Relaxed structures from a DFT study of interstitial K in TiO2 (P42/mnm)

They can include metastable forms and reference structures, such as a clean host or a free molecule. Learned potentials proposed many of the starting structures, and made any amorphous part.

A periodic cell (KO52Ti26, charge +1), relaxed in r2SCAN:
79
Lattice="9.1927 0 -2.9531 0 4.5963 -8.8593 4.5963 9.1927 0" pbc="T T T"
O 8.489 5.719 -10.57
Ti 6.995 7.007 -10.386
O 10.007 8.316 -10.374
Ti 11.668 11.477 -10.409
O 9.989 12.762 -10.308
O 8.402 10.371 -10.211
O 6.947 5.801 -8.864
O 1.485 5.909 -8.914
Ti 4.481 9.158 -8.931
O 5.935 10.536 -8.857
O 10.646 10.585 -8.868
Ti 9.227 11.876 -8.862
O 12.351 12.449 -8.861
O 7.518 12.5 -8.862
Ti 8.819 4.899 -8.842
K 4.672 5.698 -8.849
O 10.367 6.133 -8.778
O 3.126 7.754 -8.842
O 7.699 8.07 -8.842
Ti 9.258 9.032 -8.818
O 8.423 10.343 -7.487
O 5.401 3.564 -7.405
Ti 2.15 6.835 -7.363
O 5.405 8.141 -7.419
O 3.71 10.081 -7.387
O 12.871 10.09 -7.438
O 0.748 3.727 -7.32
Ti 6.993 6.972 -7.316
O 10.035 8.313 -7.308
Ti 11.689 11.52 -7.304
Ti 6.616 11.562 -7.332
O 8.422 5.65 -7.111
O 3.394 5.538 -6.956
O 5.996 5.962 -5.982
O 3.094 3.186 -5.918
O 7.798 3.233 -5.857
Ti 9.316 4.521 -5.926
Ti 4.537 4.577 -5.931
O 10.652 5.97 -5.864
O 12.333 7.842 -5.925
O 3.077 7.859 -5.89
O 7.748 7.905 -5.875
Ti 4.594 9.02 -5.933
Ti 9.147 9.379 -5.913
O 5.943 10.527 -5.925
O 10.633 10.616 -5.896
Ti 2.2 2.344 -4.467
O 0.785 3.74 -4.517
Ti 11.393 7.008 -4.484
O 10.06 8.348 -4.477
O 8.248 10.155 -4.466
O 8.271 0.919 -4.43
Ti 6.831 2.265 -4.368
O 5.412 3.645 -4.405
O 3.689 5.528 -4.393
O 8.297 5.559 -4.421
Ti 6.897 6.842 -4.443
Ti 2.299 6.872 -4.424
O 5.43 8.249 -4.432
O 10.059 3.752 -4.333
O 1.213 1.506 -3.01
O 3.035 3.307 -3.012
O 7.749 3.34 -2.969
Ti 4.497 4.53 -2.985
Ti 9.181 4.75 -2.965
O 5.985 5.911 -2.97
O 10.624 6.035 -2.952
O 7.72 7.777 -2.991
O 12.39 7.839 -2.972
Ti 4.55 9.236 -2.974
O 6.038 1.393 -2.872
Ti 9.066 9.142 -2.943
O 3.458 0.998 -1.909
O 5.445 8.28 -1.568
Ti 2.204 2.302 -1.511
O 3.697 5.5 -1.47
Ti 6.697 6.813 -1.508
O 5.396 3.562 -1.44
Ti 4.639 9.183 -0.033

A periodic cell (KO128Ti64, charge +1), relaxed in r2SCAN:
193
Lattice="-9.1927 -9.1927 0 9.1927 -9.1927 0 0 -9.1927 11.8124" pbc="T T T"
O -1.419 -15.166 0.004
Ti 0.015 -13.841 0.007
O -3.104 -12.426 0.005
O 1.405 -12.406 0.005
Ti -4.496 -11.134 0.002
O -1.372 -10.555 0.006
O 3.191 -10.596 0.005
O 7.777 -10.604 0.004
O -6.196 -10.485 0.007
Ti 4.613 -9.202 0.004
Ti -0.326 -8.952 0.003
K -4.515 -8.111 0.003
O -2.252 -8.033 0.006
O -7.825 -7.83 0.005
O 1.365 -7.782 0.005
O 5.97 -7.769 0.004
O -6.041 -6.064 0.003
O 3.176 -5.995 0.004
O -1.448 -5.785 0.004
Ti 0.008 -4.574 0.007
O -3.199 -3.248 0.004
O 1.402 -3.209 0.008
O -5.367 -12.695 1.359
O 0.87 -10.095 1.45
O -3.738 -5.63 1.446
O -0.936 -17.483 1.461
Ti -2.306 -16.094 1.494
Ti 2.198 -16.121 1.502
O -3.713 -14.685 1.511
O 0.865 -14.686 1.492
O -0.863 -12.882 1.491
O 3.699 -12.913 1.474
Ti -7.05 -11.466 1.543
Ti 6.865 -11.534 1.486
Ti 2.253 -11.448 1.464
O -3.759 -10.249 1.456
O -8.349 -10.089 1.513
O 5.488 -10.099 1.47
O 3.692 -8.284 1.47
Ti 2.263 -6.942 1.5
Ti -2.166 -6.83 1.52
O 0.878 -5.517 1.482
O -0.863 -3.65 1.508
Ti -2.103 -11.506 1.581
O -0.68 -8.137 1.697
O -5.757 -8.262 1.905
Ti 4.572 -13.895 2.922
O 5.999 -12.434 2.939
O 3.183 -10.585 2.946
O -3.16 -7.841 2.884
O 3.184 -5.918 2.917
Ti -0.065 -18.344 2.998
O -3.201 -16.981 2.952
O 1.245 -16.909 3.033
O -1.4 -15.185 2.959
O 3.127 -15.135 2.99
Ti 0.03 -13.808 3.025
Ti -4.609 -13.674 2.967
O -7.776 -12.423 2.976
O -3.144 -12.388 2.967
O 1.401 -12.396 2.958
O -6.009 -10.636 2.975
O -1.365 -10.557 2.993
O 7.755 -10.579 2.951
Ti 0.161 -9.261 2.958
Ti -4.643 -9.204 2.953
Ti 4.584 -9.183 2.953
O 1.502 -7.821 3.006
O -1.388 -5.968 3.011
Ti 0.004 -4.605 2.961
O 0.891 -19.277 4.411
Ti -2.311 -16.041 4.434
O -3.704 -14.664 4.405
O 5.484 -14.73 4.419
O -5.481 -12.872 4.447
O -0.898 -12.883 4.441
O 3.726 -12.893 4.426
O 8.298 -12.873 4.42
Ti 2.347 -11.558 4.416
Ti 6.883 -11.487 4.391
O 5.481 -10.108 4.409
O 3.725 -8.268 4.424
Ti -2.292 -6.998 4.443
Ti 2.352 -6.816 4.431
O 0.909 -5.49 4.438
O -0.947 -17.493 4.462
O 3.686 -17.493 4.486
Ti 2.287 -16.126 4.456
O 0.889 -14.674 4.471
Ti -6.893 -11.452 4.482
Ti -2.321 -11.46 4.508
O -3.693 -10.102 4.477
O 0.939 -10.108 4.488
O -0.887 -8.306 4.451
O -1.396 -19.792 5.887
Ti 0.01 -18.372 5.924
Ti 4.595 -18.393 5.93
O -3.208 -16.987 5.903
O 1.399 -16.969 5.934
O 5.983 -16.985 5.917
O -5.981 -15.17 5.92
O -1.421 -15.188 5.927
O 3.213 -15.17 5.902
O 7.773 -15.188 5.894
Ti -4.562 -13.816 5.935
Ti -0.034 -13.781 5.936
Ti 4.634 -13.813 5.872
Ti 9.164 -13.771 5.89
O -7.786 -12.395 5.915
O -3.188 -12.407 5.926
O 1.406 -12.397 5.904
O 6.004 -12.407 5.896
O -5.987 -10.598 5.923
O -1.393 -10.6 5.936
O 3.205 -10.599 5.901
Ti 0.015 -9.178 5.885
Ti 4.593 -9.202 5.892
O 1.4 -7.776 5.887
Ti -2.329 -20.655 7.318
O -3.695 -19.297 7.346
O 0.937 -19.298 7.332
O -5.508 -17.493 7.336
Ti 2.299 -11.468 7.34
O -0.9 -22.076 7.38
Ti 2.341 -20.747 7.407
O -0.888 -17.499 7.371
O 3.723 -17.459 7.398
Ti -2.311 -16.198 7.385
Ti -6.905 -16.125 7.372
Ti 6.888 -16.058 7.389
Ti 2.354 -16.011 7.393
O -8.302 -14.671 7.351
O -3.707 -14.731 7.398
O 0.909 -14.683 7.385
O 5.487 -14.663 7.416
O -5.468 -12.892 7.394
O -0.894 -12.875 7.402
O 3.711 -12.874 7.374
Ti -2.314 -11.489 7.432
O -3.71 -10.108 7.412
O 0.893 -10.086 7.41
O -0.948 -8.301 7.359
Ti 0.023 -23.003 8.796
O -1.368 -19.75 8.828
Ti 0.148 -18.445 8.847
O 1.499 -17.012 8.815
O -7.952 -16.908 8.786
O -1.39 -15.162 8.812
O -6.065 -15.136 8.832
Ti 4.589 -13.694 8.837
O 1.417 -12.428 8.848
O 3.185 -10.642 8.848
Ti -0.055 -9.164 8.812
O -3.145 -21.581 8.857
O 1.4 -21.587 8.864
O 3.183 -19.777 8.875
Ti -4.659 -18.41 8.871
Ti 4.576 -18.379 8.873
O -3.162 -17.032 8.936
O 5.992 -16.98 8.867
O 7.792 -15.184 8.861
O 3.183 -15.11 8.903
Ti -4.623 -13.884 8.886
Ti -0.004 -13.804 8.861
O -3.194 -12.434 8.882
O -1.435 -10.58 8.871
O -5.765 -17.46 9.917
O -0.682 -17.327 10.125
Ti -2.102 -20.699 10.24
O 0.862 -23.877 10.329
O -0.861 -22.072 10.332
O 3.701 -22.108 10.343
Ti -6.996 -16.117 10.319
Ti 2.25 -16.136 10.329
Ti 6.892 -16.101 10.33
Ti -2.168 -16.023 10.303
O 0.879 -14.711 10.34
O 5.48 -14.688 10.31
O -0.864 -12.843 10.314
Ti -2.322 -11.531 10.339
Ti 2.141 -11.479 10.286
O 0.845 -10.092 10.307
Ti 2.232 -20.627 10.36
O -3.758 -19.438 10.367
O 0.865 -19.284 10.367
O 5.488 -19.291 10.35
O 3.692 -17.476 10.35
O 8.257 -17.484 10.358
O -3.74 -14.82 10.375
O 3.825 -12.692 10.475
Ti 4.518 -22.962 11.81
Ti 9.113 -18.412 11.811
Ti 4.598 -14.016 11.81

A periodic cell (KO52Ti26, charge +1), relaxed in HSE06:
79
Lattice="9.1927 0 -2.9531 0 4.5963 -8.8593 4.5963 9.1927 0" pbc="T T T"
O 8.477 5.69 -10.562
Ti 7 7.012 -10.392
O 10.014 8.329 -10.368
Ti 11.68 11.466 -10.417
O 9.974 12.753 -10.314
O 8.397 10.367 -10.214
K 4.67 5.686 -8.856
O 6.949 5.833 -8.862
O 1.477 5.926 -8.907
Ti 4.478 9.155 -8.943
O 5.928 10.545 -8.859
O 10.641 10.605 -8.869
Ti 9.241 11.883 -8.868
O 7.527 12.46 -8.86
O 12.351 12.454 -8.86
Ti 8.803 4.901 -8.841
O 10.378 6.134 -8.784
O 3.125 7.739 -8.848
O 7.711 8.07 -8.84
Ti 9.243 9.03 -8.815
O 8.433 10.326 -7.483
O 5.387 3.555 -7.402
Ti 2.152 6.84 -7.354
O 5.41 8.162 -7.406
O 3.703 10.074 -7.391
O 12.869 10.091 -7.424
O 0.753 3.722 -7.34
Ti 6.988 6.973 -7.303
O 10.036 8.325 -7.316
Ti 11.698 11.519 -7.301
Ti 6.599 11.568 -7.33
O 8.42 5.634 -7.122
O 3.412 5.55 -6.947
O 6.003 5.975 -5.979
O 3.082 3.184 -5.911
O 7.792 3.228 -5.869
Ti 9.317 4.524 -5.936
Ti 4.52 4.587 -5.936
O 10.647 5.99 -5.863
O 12.332 7.828 -5.926
O 3.081 7.851 -5.882
O 7.755 7.88 -5.878
Ti 4.591 9.013 -5.928
Ti 9.164 9.384 -5.918
O 5.941 10.548 -5.924
O 10.638 10.623 -5.884
Ti 2.207 2.345 -4.471
O 0.788 3.748 -4.495
Ti 11.377 7.028 -4.489
O 10.06 8.353 -4.473
O 8.256 10.139 -4.481
Ti 6.824 2.269 -4.362
O 5.415 3.661 -4.403
O 3.684 5.513 -4.39
O 8.294 5.552 -4.401
Ti 6.907 6.836 -4.441
Ti 2.298 6.87 -4.424
O 5.424 8.264 -4.441
O 12.877 10.103 -4.433
O 10.059 3.759 -4.346
O 1.226 1.503 -3.01
O 3.045 3.287 -3.012
O 7.763 3.321 -2.961
Ti 4.492 4.524 -2.991
Ti 9.2 4.751 -2.969
O 5.983 5.928 -2.967
O 10.63 6.037 -2.959
O 7.708 7.778 -3
O 12.383 7.829 -2.968
Ti 4.558 9.241 -2.968
O 6.048 1.421 -2.881
Ti 9.029 9.137 -2.943
O 3.459 0.995 -1.92
O 5.444 8.287 -1.563
Ti 2.198 2.296 -1.509
O 3.704 5.473 -1.471
Ti 6.687 6.803 -1.503
O 5.407 3.577 -1.435
Ti 4.633 9.188 -0.035

A periodic cell (KO52Ti26, net moment 1 μB), relaxed in HSE06:
79
Lattice="9.1927 0 -2.9531 0 4.5963 -8.8593 4.5963 9.1927 0" pbc="T T T"
O 8.486 5.688 -10.568
Ti 7.012 7.013 -10.384
O 10.016 8.314 -10.363
Ti 11.664 11.469 -10.417
O 9.983 12.745 -10.295
O 8.41 10.349 -10.22
O 6.971 5.83 -8.88
O 1.472 5.921 -8.919
O 7.72 8.065 -8.85
Ti 4.519 9.18 -8.933
O 5.919 10.541 -8.854
O 10.641 10.599 -8.872
Ti 9.228 11.865 -8.861
O 12.351 12.449 -8.858
Ti 8.798 4.904 -8.839
K 4.696 5.687 -8.824
O 10.361 6.136 -8.771
O 3.133 7.727 -8.834
Ti 9.24 9.02 -8.83
O 7.532 12.456 -8.845
O 8.433 10.323 -7.487
O 5.381 3.527 -7.405
Ti 2.15 6.831 -7.366
Ti 11.483 6.881 -7.375
O 5.407 8.173 -7.398
O 3.695 10.079 -7.391
O 12.86 10.093 -7.42
Ti 6.591 11.537 -7.357
O 0.752 3.714 -7.345
Ti 6.995 6.958 -7.269
O 10.06 8.337 -7.327
Ti 11.679 11.517 -7.292
O 8.415 5.621 -7.115
O 3.361 5.521 -6.946
O 5.936 5.921 -6.075
O 3.072 3.164 -5.912
O 7.8 3.224 -5.874
Ti 9.319 4.52 -5.922
Ti 4.519 4.598 -5.929
O 10.647 5.991 -5.866
O 3.09 7.839 -5.886
O 12.332 7.821 -5.919
O 7.791 7.942 -5.946
Ti 4.579 9.018 -5.931
Ti 9.139 9.377 -5.926
O 5.932 10.544 -5.926
O 10.642 10.625 -5.881
Ti 2.209 2.364 -4.483
O 0.788 3.741 -4.49
Ti 6.871 6.854 -4.48
Ti 11.375 7.032 -4.485
O 10.059 8.347 -4.473
O 8.26 10.135 -4.47
Ti 6.809 2.267 -4.361
O 5.408 3.652 -4.401
O 3.684 5.513 -4.386
O 8.313 5.537 -4.402
O 5.417 8.268 -4.449
O 12.873 10.1 -4.436
O 10.069 3.754 -4.346
O 1.234 1.485 -3.002
O 3.041 3.287 -3.016
O 7.767 3.317 -2.965
Ti 4.51 4.538 -2.978
Ti 9.184 4.762 -2.976
O 10.627 6.036 -2.956
O 12.385 7.829 -2.966
Ti 4.562 9.273 -2.962
O 6.058 1.418 -2.883
O 5.954 5.878 -2.9
O 7.728 7.791 -2.918
Ti 9.025 9.135 -2.939
O 3.486 1.021 -1.907
Ti 6.724 6.843 -1.571
O 5.436 8.285 -1.563
Ti 2.23 2.318 -1.504
O 3.691 5.456 -1.459
O 5.405 3.556 -1.425
Ti 4.642 9.184 -0.032

A periodic cell (KO52Ti26, charge +1), relaxed in DD-RSH-CAM:
79
Lattice="9.1927 0 -2.9531 0 4.5963 -8.8593 4.5963 9.1927 0" pbc="T T T"
O 8.463 5.672 -10.548
Ti 7.002 7.005 -10.394
O 10.021 8.34 -10.362
Ti 11.675 11.464 -10.422
O 9.963 12.741 -10.319
O 8.398 10.36 -10.211
K 4.666 5.67 -8.857
O 1.46 5.945 -8.9
O 6.935 5.856 -8.859
O 3.137 7.732 -8.852
Ti 4.492 9.149 -8.936
O 5.916 10.555 -8.864
O 10.641 10.616 -8.871
Ti 9.24 11.881 -8.871
O 7.522 12.433 -8.857
O 12.345 12.456 -8.858
Ti 8.8 4.895 -8.838
O 10.38 6.139 -8.791
O 7.729 8.055 -8.842
Ti 9.226 9.036 -8.814
O 8.446 10.315 -7.486
O 5.376 3.542 -7.401
O 0.753 3.722 -7.355
O 5.418 8.176 -7.401
O 3.701 10.073 -7.394
O 12.869 10.092 -7.418
Ti 2.16 6.852 -7.346
Ti 6.985 6.973 -7.298
O 10.043 8.328 -7.322
Ti 11.689 11.514 -7.298
Ti 6.59 11.573 -7.334
O 8.415 5.627 -7.134
O 3.413 5.558 -6.942
O 6.008 5.981 -5.974
O 3.073 3.182 -5.915
O 7.796 3.225 -5.878
Ti 9.31 4.538 -5.933
Ti 4.499 4.58 -5.933
O 10.644 6 -5.865
O 3.09 7.847 -5.877
O 7.763 7.868 -5.877
Ti 4.586 9.028 -5.924
Ti 9.184 9.375 -5.917
O 5.935 10.559 -5.923
O 10.642 10.627 -5.878
Ti 2.203 2.343 -4.47
O 0.794 3.752 -4.479
Ti 11.386 7.028 -4.485
O 10.063 8.352 -4.473
O 8.258 10.129 -4.486
Ti 6.825 2.291 -4.363
O 5.418 3.668 -4.404
O 10.061 3.764 -4.354
O 3.678 5.502 -4.388
O 8.297 5.549 -4.394
Ti 6.906 6.831 -4.442
Ti 2.292 6.872 -4.424
O 5.423 8.274 -4.445
O 12.881 10.1 -4.439
O 1.233 1.497 -3.01
O 3.055 3.275 -3.013
O 7.777 3.314 -2.96
Ti 4.49 4.528 -2.986
Ti 9.215 4.738 -2.967
O 5.982 5.936 -2.966
O 10.635 6.04 -2.962
O 3.14 7.822 -2.971
O 7.702 7.775 -2.997
O 12.381 7.826 -2.968
Ti 9.01 9.134 -2.953
Ti 4.561 9.236 -2.971
O 6.056 1.438 -2.889
O 3.454 0.995 -1.923
O 5.444 8.291 -1.556
Ti 2.203 2.297 -1.514
O 3.709 5.458 -1.472
Ti 6.687 6.808 -1.503
O 5.419 3.585 -1.432
Ti 4.627 9.206 -0.041

A periodic cell (KO52Ti26, net moment 1 μB), relaxed in DD-RSH-CAM:
79
Lattice="9.1927 0 -2.9531 0 4.5963 -8.8593 4.5963 9.1927 0" pbc="T T T"
O 8.473 5.673 -10.556
Ti 7.008 7.006 -10.394
O 10.026 8.325 -10.362
Ti 11.665 11.475 -10.418
O 9.98 12.736 -10.3
O 8.415 10.344 -10.209
O 6.955 5.849 -8.878
O 1.459 5.938 -8.913
O 7.731 8.05 -8.858
Ti 4.525 9.171 -8.926
O 10.647 10.609 -8.871
Ti 9.236 11.866 -8.862
O 12.35 12.454 -8.854
Ti 8.8 4.897 -8.836
K 4.684 5.665 -8.829
O 10.368 6.138 -8.779
O 3.138 7.719 -8.839
Ti 9.231 9.023 -8.829
O 5.911 10.549 -8.849
O 7.527 12.428 -8.839
O 8.446 10.315 -7.494
O 5.377 3.52 -7.401
O 0.752 3.718 -7.357
Ti 2.159 6.84 -7.36
Ti 11.478 6.883 -7.378
O 5.41 8.19 -7.4
O 3.69 10.075 -7.392
O 12.86 10.093 -7.415
Ti 6.982 6.956 -7.283
O 10.07 8.34 -7.332
Ti 11.674 11.514 -7.289
Ti 6.585 11.551 -7.344
O 8.407 5.617 -7.127
O 3.37 5.527 -6.949
O 5.94 5.926 -6.093
O 7.794 7.93 -5.975
O 3.069 3.165 -5.911
O 7.797 3.224 -5.877
Ti 9.308 4.537 -5.913
Ti 4.513 4.606 -5.928
O 10.643 5.998 -5.871
O 3.095 7.835 -5.883
Ti 4.575 9.034 -5.928
Ti 9.15 9.352 -5.923
O 5.926 10.554 -5.92
O 10.644 10.628 -5.876
Ti 2.203 2.367 -4.476
O 0.794 3.747 -4.473
Ti 6.867 6.854 -4.467
Ti 11.387 7.024 -4.486
O 5.413 8.281 -4.451
O 10.053 8.339 -4.472
O 8.258 10.117 -4.476
Ti 6.812 2.282 -4.366
O 5.416 3.667 -4.404
O 10.075 3.756 -4.354
O 3.687 5.509 -4.388
O 8.323 5.531 -4.397
O 12.878 10.098 -4.44
O 1.241 1.483 -3.002
O 3.049 3.276 -3.016
O 7.778 3.313 -2.963
Ti 4.51 4.547 -2.974
Ti 9.2 4.75 -2.979
O 10.634 6.042 -2.958
O 3.14 7.816 -2.966
O 12.378 7.826 -2.97
Ti 4.565 9.263 -2.967
O 6.062 1.432 -2.893
O 5.95 5.881 -2.883
O 7.723 7.789 -2.896
Ti 9.005 9.127 -2.947
O 3.486 1.018 -1.906
Ti 6.713 6.84 -1.553
O 5.435 8.29 -1.557
Ti 2.234 2.312 -1.512
O 3.689 5.443 -1.46
O 5.412 3.566 -1.422
Ti 4.638 9.201 -0.039
